Relaxed structures: Pd2AgZn6

Films of Pd2AgZn6 with (10-10) faces were cut to different thicknesses. Each has the bulk's composition, and bare surfaces. Indices refer to the conventional cell of the ordered crystal (P-62m). The in-plane lattice was held at the bulk's, and all atoms relaxed.

Pd2AgZn6 (P-62m), relaxed in PBEsol:
{"group": "P-62m", "cell": {"a": 7.387, "c": 2.732}, "sites": [["Ag", "1b", 0, 0, 0.5], ["Pd", "2c", "1/3", "2/3", 0], ["Zn", "3f", 0, 0.3088, 0], ["Zn", "3g", 0, 0.6282, 0.5]]}

The (10-10) surface of Pd2AgZn6 (P-62m), 6.4 Å film, relaxed in r2SCAN:
9
Lattice="7.4307 0 0 0 2.7444 0 0 0 17.7535" pbc="T T F"
Zn 5.169 1.372 6.51
Zn 2.591 0 6.695
Pd 7.424 0 6.846
Zn 5.936 0 8.877
Zn 0.941 1.372 8.877
Ag 3.621 1.372 8.877
Pd 7.424 0 10.908
Zn 2.591 0 11.059
Zn 5.169 1.372 11.243

The (10-10) surface of Pd2AgZn6 (P-62m), 6.4 Å film, relaxed in PBEsol:
9
Lattice="7.3871 0 0 0 2.732 0 0 0 17.7535" pbc="T T F"
Zn 5.141 1.366 6.524
Zn 2.577 0 6.722
Pd 7.381 0 6.851
Zn 5.897 0 8.877
Zn 0.934 1.366 8.877
Ag 3.602 1.366 8.877
Pd 7.381 0 10.902
Zn 2.577 0 11.032
Zn 5.141 1.366 11.229

The (10-10) surface of Pd2AgZn6 (P-62m), 12.8 Å film, relaxed in r2SCAN:
18
Lattice="7.4307 0 0 0 2.7444 0 0 0 24.1399" pbc="T T F"
Zn 5.247 1.372 6.475
Zn 2.598 0 6.653
Pd 0.031 0 6.869
Ag 3.678 1.372 8.777
Zn 5.982 0 8.927
Zn 0.936 1.372 8.916
Zn 2.522 0 10.776
Pd 7.379 0 11.067
Zn 5.065 1.372 11.251
Zn 1.349 1.372 12.889
Pd 3.664 0 13.073
Zn 6.237 0 13.364
Zn 2.267 0 15.213
Zn 4.651 1.372 15.224
Ag 7.394 1.372 15.363
Pd 3.747 0 17.271
Zn 6.313 0 17.487
Zn 1.531 1.372 17.665

The (10-10) surface of Pd2AgZn6 (P-62m), 12.8 Å film, relaxed in PBEsol:
18
Lattice="7.3871 0 0 0 2.732 0 0 0 24.1399" pbc="T T F"
Zn 5.212 1.366 6.506
Zn 2.57 0 6.693
Pd 0.021 0 6.896
Ag 3.655 1.366 8.787
Zn 0.929 1.366 8.932
Zn 5.939 0 8.952
Zn 2.523 0 10.78
Pd 7.349 0 11.07
Zn 5.044 1.366 11.255
Zn 1.351 1.366 12.885
Pd 3.655 0 13.07
Zn 6.216 0 13.36
Zn 2.245 0 15.188
Zn 4.623 1.366 15.208
Ag 7.349 1.366 15.353
Pd 3.715 0 17.244
Zn 6.264 0 17.447
Zn 1.518 1.366 17.634

The (10-10) surface of Pd2AgZn6 (P-62m), 19.2 Å film, relaxed in r2SCAN:
27
Lattice="7.4307 0 0 0 2.7444 0 0 0 30.5263" pbc="T T F"
Zn 5.24 1.372 6.445
Zn 2.608 0 6.632
Pd 0.029 0 6.841
Ag 3.68 1.372 8.768
Zn 5.981 0 8.903
Zn 0.952 1.372 8.877
Zn 2.557 0 10.792
Pd 7.411 0 11.013
Zn 5.071 1.372 11.235
Zn 1.367 1.372 12.875
Pd 3.684 0 13.099
Zn 6.243 0 13.3
Zn 2.302 0 15.263
Ag 0.001 1.372 15.263
Zn 4.648 1.372 15.263
Zn 6.243 0 17.226
Pd 3.684 0 17.427
Zn 1.367 1.372 17.652
Zn 5.071 1.372 19.291
Pd 7.411 0 19.513
Zn 2.557 0 19.734
Zn 5.981 0 21.624
Zn 0.952 1.372 21.649
Ag 3.68 1.372 21.758
Pd 0.029 0 23.685
Zn 2.608 0 23.894
Zn 5.24 1.372 24.082

The (10-10) surface of Pd2AgZn6 (P-62m), 19.2 Å film, relaxed in PBEsol:
27
Lattice="7.3871 0 0 0 2.732 0 0 0 30.5263" pbc="T T F"
Zn 5.205 1.366 6.501
Zn 2.577 0 6.696
Pd 0.019 0 6.889
Ag 3.657 1.366 8.799
Zn 5.937 0 8.947
Zn 0.943 1.366 8.915
Zn 2.554 0 10.811
Pd 7.375 0 11.04
Zn 5.048 1.366 11.262
Zn 1.368 1.366 12.885
Pd 3.667 0 13.113
Zn 6.215 0 13.318
Zn 2.282 0 15.263
Ag 0.004 1.366 15.263
Zn 4.618 1.366 15.263
Zn 6.215 0 17.208
Pd 3.667 0 17.413
Zn 1.368 1.366 17.642
Zn 5.048 1.366 19.264
Pd 7.375 0 19.487
Zn 2.554 0 19.716
Zn 5.937 0 21.579
Zn 0.943 1.366 21.611
Ag 3.657 1.366 21.727
Pd 0.019 0 23.637
Zn 2.577 0 23.83
Zn 5.205 1.366 24.026
